Relaxed structures: Ti3InC

In Ti3InC, every Ti atom was replaced by Sc or Mn. Each began in the structure of Ti3InC, and the atoms and the lattice relaxed within its symmetry.

Mn3InC (Pm-3m), spin-polarized, relaxed in PBEsol (VASP):
{"group": "Pm-3m", "cell": {"a": 3.86}, "sites": [["C", "1b", 0.5, 0.5, 0.5], ["In", "1a", 0, 0, 0], ["Mn", "3c", 0, 0.5, 0.5]]}

Mn3InC (Pm-3m), held on the lattice of Ti3InC, spin-polarized, relaxed in PBEsol (VASP):
{"group": "Pm-3m", "cell": {"a": 4.2}, "sites": [["C", "1b", 0.5, 0.5, 0.5], ["In", "1a", 0, 0, 0], ["Mn", "3c", 0, 0.5, 0.5]]}

Mn3InC (Pm-3m), held on the lattice of Ti3InC, spin-polarized, relaxed in PBE (Quantum ESPRESSO):
{"group": "Pm-3m", "cell": {"a": 4.245}, "sites": [["C", "1b", 0.5, 0.5, 0.5], ["In", "1a", 0, 0, 0], ["Mn", "3c", 0, 0.5, 0.5]]}
